Relaxed structures: GeSe2

Superlattices of GeSe2 and SnSe2 were built with (001) interfaces. Each has n planes of Ge and then n of Sn, and n was varied. Each stands free: its atoms and lattice relaxed, so the two kinds of layer share one in-plane lattice. The two pure crystals are given unstrained, in the same structure.

SnGeSe4 (I-4), 1 + 1 superlattice, relaxed in r2SCAN (VASP):
{"group": "I-4", "cell": {"a": 6.044, "c": 9.959}, "sites": [["Ge", "2a", 0, 0, 0], ["Se", "8g", 0.2287, 0.2463, 0.8782], ["Sn", "2c", 0, 0.5, 0.25]]}

SnGeSe4 (I-4), 1 + 1 superlattice, relaxed in PBEsol (VASP):
{"group": "I-4", "cell": {"a": 5.829, "c": 10.1}, "sites": [["Ge", "2a", 0, 0, 0], ["Se", "8g", 0.2266, 0.263, 0.8776], ["Sn", "2c", 0, 0.5, 0.25]]}

SnGeSe4 (P2221), 2 + 2 superlattice, relaxed in r2SCAN (VASP):
{"group": "P222_1", "cell": {"a": 6.036, "b": 10.043, "c": 6.005}, "sites": [["Ge", "2c", 0, 0.1166, 0.25], ["Se", "2a", 0.2369, 0, 0.5], ["Se", "2b", 0.2432, 0.5, 0.5], ["Se", "4e", 0.2343, 0.2345, 0.0031], ["Sn", "2d", 0.5, 0.366, 0.25]]}

SnGeSe4 (P2221), 2 + 2 superlattice, relaxed in PBEsol (VASP):
{"group": "P222_1", "cell": {"a": 5.828, "b": 10.164, "c": 5.807}, "sites": [["Ge", "2c", 0, 0.1168, 0.25], ["Se", "2a", 0.2524, 0, 0.5], ["Se", "2b", 0.2264, 0.5, 0.5], ["Se", "4e", 0.2336, 0.235, 0.9872], ["Sn", "2d", 0.5, 0.3665, 0.25]]}

SnGeSe4 (I-4), 3 + 3 superlattice, relaxed in r2SCAN (VASP):
{"group": "I-4", "cell": {"a": 6.013, "c": 30.162}, "sites": [["Ge", "2c", 0, 0.5, 0.25], ["Ge", "4e", 0, 0, 0.172], ["Se", "8g", 0.235, 0.2467, 0.1328], ["Se", "8g", 0.2356, 0.7529, 0.2117], ["Se", "8g", 0.2405, 0.7466, 0.045], ["Sn", "2b", 0, 0, 0.5], ["Sn", "4f", 0, 0.5, 0.5886]]}

SnGeSe4 (I-4), 3 + 3 superlattice, relaxed in PBEsol (VASP):
{"group": "I-4", "cell": {"a": 5.837, "c": 30.356}, "sites": [["Ge", "2c", 0, 0.5, 0.25], ["Ge", "4e", 0, 0, 0.1718], ["Se", "8g", 0.2253, 0.7458, 0.045], ["Se", "8g", 0.234, 0.2613, 0.1324], ["Se", "8g", 0.2468, 0.2498, 0.7884], ["Sn", "2b", 0, 0, 0.5], ["Sn", "4f", 0, 0.5, 0.5883]]}

SnGeSe4 (P2221), 4 + 4 superlattice, relaxed in r2SCAN (VASP):
{"group": "P222_1", "cell": {"a": 6.005, "b": 20.111, "c": 6.018}, "sites": [["Ge", "2c", 0, 0.1756, 0.25], ["Ge", "2d", 0.5, 0.0588, 0.25], ["Se", "2a", 0.2662, 0, 0.5], ["Se", "2b", 0.2384, 0.5, 0.5], ["Se", "4e", 0.2468, 0.1161, 0.0144], ["Se", "4e", 0.2469, 0.2346, 0.4848], ["Se", "4e", 0.2536, 0.3663, 0.009], ["Sn", "2c", 0, 0.3007, 0.75], ["Sn", "2d", 0.5, 0.434, 0.75]]}

SnGeSe4 (P2221), 4 + 4 superlattice, relaxed in PBEsol (VASP):
{"group": "P222_1", "cell": {"a": 5.811, "b": 20.316, "c": 5.823}, "sites": [["Ge", "2c", 0, 0.1763, 0.25], ["Ge", "2d", 0.5, 0.0589, 0.25], ["Se", "2a", 0.2508, 0, 0.5], ["Se", "2b", 0.2223, 0.5, 0.5], ["Se", "4e", 0.2465, 0.1165, 0.9993], ["Se", "4e", 0.2542, 0.3666, 0.0252], ["Se", "4e", 0.2626, 0.2354, 0.4838], ["Sn", "2c", 0, 0.3014, 0.75], ["Sn", "2d", 0.5, 0.4342, 0.75]]}

SnSe2 (I-42d), relaxed in r2SCAN (VASP):
{"group": "I-42d", "cell": {"a": 6.083, "c": 10.516}, "sites": [["Se", "8d", 0.2425, 0.75, 0.625], ["Sn", "4a", 0, 0, 0]]}

SnSe2 (I-42d), relaxed in PBEsol+D3(BJ) (GPAW) (doubtful: it relaxed to a cell whose proportions differ from the given one's by over 8%):
{"group": "I-42d", "cell": {"a": 5.492, "c": 10.913}, "sites": [["Se", "8d", 0.2005, 0.75, 0.625], ["Sn", "4a", 0, 0, 0]]}
